Relaxed structures: Ag3Cu3Sn2

Hydrostatic pressure was applied to Ag3Cu3Sn2. The atoms and the lattice relaxed at each pressure.

Ag3Cu3Sn2 (Pmm2), at 2.5 GPa, relaxed in PBEsol (VASP):
{"group": "Pmm2", "cell": {"a": 4.452, "b": 5.75, "c": 4.938}, "sites": [["Ag", "1c", 0.5, 0, 0.6857], ["Ag", "2h", 0.5, 0.2568, 0.1604], ["Cu", "1b", 0, 0.5, 0.3293], ["Cu", "2g", 0, 0.2675, 0.8369], ["Sn", "1a", 0, 0, 0.3292], ["Sn", "1d", 0.5, 0.5, 0.6613]]}

Ag3Cu3Sn2 (Pmm2), at 5 GPa, relaxed in PBEsol (VASP):
{"group": "Pmm2", "cell": {"a": 4.43, "b": 5.707, "c": 4.905}, "sites": [["Ag", "1c", 0.5, 0, 0.6848], ["Ag", "2h", 0.5, 0.2566, 0.1606], ["Cu", "1b", 0, 0.5, 0.3299], ["Cu", "2g", 0, 0.2663, 0.8365], ["Sn", "1a", 0, 0, 0.3292], ["Sn", "1d", 0.5, 0.5, 0.6618]]}

Ag3Cu3Sn2 (Pmm2), at 10 GPa, relaxed in PBEsol (VASP):
{"group": "Pmm2", "cell": {"a": 4.39, "b": 5.638, "c": 4.847}, "sites": [["Ag", "1c", 0.5, 0, 0.6837], ["Ag", "2h", 0.5, 0.2563, 0.161], ["Cu", "1b", 0, 0.5, 0.3311], ["Cu", "2g", 0, 0.2648, 0.8358], ["Sn", "1a", 0, 0, 0.3291], ["Sn", "1d", 0.5, 0.5, 0.6625]]}
